Computed properties of Sn6TeSe (Pmm2)

This crystal was modelled from Sn3Se (Pmm2) by making a 2 + 2 superlattice of Se and Te (001) planes.

How was it computed?
The geometry is from PBEsol (VASP, 450 eV cutoff) under symmetry constraints. Values from the machine-learned potential SevenNet-0 and r2SCAN (VASP) follow a separate relaxation.

Computing times, on virtual CPUs of a shared Intel Xeon server
Method | k-points | One run
PBEsol (VASP) | 8×5×2 | 3.4 min on 6 CPUs
r2SCAN (VASP) | 8×5×2 | 2.7 min on 16 CPUs
SevenNet-0 | n/a | under 1 s on 1 CPU
One run is the wall time to compute the 16-atom cell from scratch, at fixed geometry with those k-points, plus any analysis of its bands, orbitals and charges, which differs between methods.

The relaxed crystal lies within 0.1 Å of the higher symmetry Pmmm. In a test of crystals so near a higher symmetry, about one in twenty had stopped over 1 meV per atom short of its minimum. In a related crystal, the density of states within 0.4 eV of E_F still moved on a denser k-mesh. The density of states is a broadened average over interpolated bands, and can be 20% or more from the value at the Fermi level itself.

What does the calculation predict?
Formation energy (eV/atom): PBEsol gives −0.162, SevenNet-0 gives −0.172, r2SCAN gives −0.087
Volume per atom (Å³): PBEsol gives 27.85, SevenNet-0 gives 29.97, r2SCAN gives 28.93
Density of states within 0.4 eV of E_F (states/eV per atom): PBEsol gives 0.41, r2SCAN gives 0.36

It has no band gap in PBEsol, and the states at the Fermi level are mainly Sn p.

What is known of its stability?
At 0 K, SevenNet-0 finds it unstable, with imaginary vibration at the zone centre (down to 83i cm⁻¹).

Where are the atoms?
The crystal is orthorhombic, Pmm2 (No. 25), with a = 4.326 Å, b = 6.033 Å, c = 17.069 Å. Its sites are Te 1d (1/2, 1/2, 0.1267), 1d (1/2, 1/2, 0.3910); Se 1d (1/2, 1/2, 0.6402), 1d (1/2, 1/2, 0.8770); Sn 1a (0, 0, 0.0058), 1a (0, 0, 0.2574), 1a (0, 0, 0.5091), 1a (0, 0, 0.7573), 1b (0, 1/2, 0.9946), 1b (0, 1/2, 0.2596), 1b (0, 1/2, 0.5244), 1b (0, 1/2, 0.7596), 1c (1/2, 0, 0.1331), 1c (1/2, 0, 0.3819), 1c (1/2, 0, 0.6328), 1c (1/2, 0, 0.8826).